Relaxed structures: SnGeO4

One point defect at a time was put into SnGeO4: O vacancy (next to 2 Ge and 1 Sn); Ge vacancy; Sn vacancy. The perfect cell has 24 atoms. Its lattice was held, and the atoms relaxed.

A neutral O vacancy (next to 2 Ge and 1 Sn) in SnGeO4 (Cmmm), 24-atom cell, relaxed in PBEsol (GPAW):
{"group": "Imm2", "cell": {"a": 6.456, "b": 12.214, "c": 6.56}, "sites": [["Ge", "4d", 0, 0.132, 0.0112], ["Ge", "4d", 0, 0.3777, 0.9949], ["O", "2a", 0, 0, 0.1463], ["O", "2b", 0, 0.5, 0.1819], ["O", "2b", 0, 0.5, 0.8107], ["O", "4d", 0, 0.252, 0.1825], ["O", "4d", 0, 0.2522, 0.8138], ["O", "8e", 0.2059, 0.1206, 0.496], ["O", "8e", 0.2069, 0.3736, 0.4874], ["Sn", "2a", 0, 0, 0.6144], ["Sn", "2b", 0, 0.5, 0.4996], ["Sn", "4d", 0, 0.2456, 0.4958]]}

A neutral Ge vacancy in SnGeO4 (Cmmm), 24-atom cell, spin-polarized, relaxed in PBEsol (GPAW):
{"group": "Immm", "cell": {"a": 6.456, "b": 6.56, "c": 12.214}, "sites": [["Ge", "2c", 0, 0, 0.5], ["Ge", "4i", 0, 0, 0.2555], ["O", "4e", 0.2072, 0.5, 0.5], ["O", "4f", 0.2051, 0.5, 0], ["O", "8l", 0, 0.1829, 0.3782], ["O", "8l", 0, 0.1901, 0.1436], ["O", "8m", 0.2067, 0.5, 0.2501], ["Sn", "4j", 0, 0.5, 0.1244], ["Sn", "4j", 0, 0.5, 0.3765]]}

A neutral Sn vacancy in SnGeO4 (Cmmm), 24-atom cell, spin-polarized, relaxed in PBEsol (GPAW):
{"group": "Immm", "cell": {"a": 6.456, "b": 6.56, "c": 12.214}, "sites": [["Ge", "4i", 0, 0, 0.1295], ["Ge", "4i", 0, 0, 0.3761], ["O", "4g", 0, 0.1676, 0], ["O", "4h", 0, 0.1856, 0.5], ["O", "8l", 0, 0.1858, 0.248], ["O", "8m", 0.2048, 0.5, 0.3716], ["O", "8m", 0.2179, 0.5, 0.1209], ["Sn", "2b", 0, 0.5, 0.5], ["Sn", "4j", 0, 0.5, 0.2378]]}
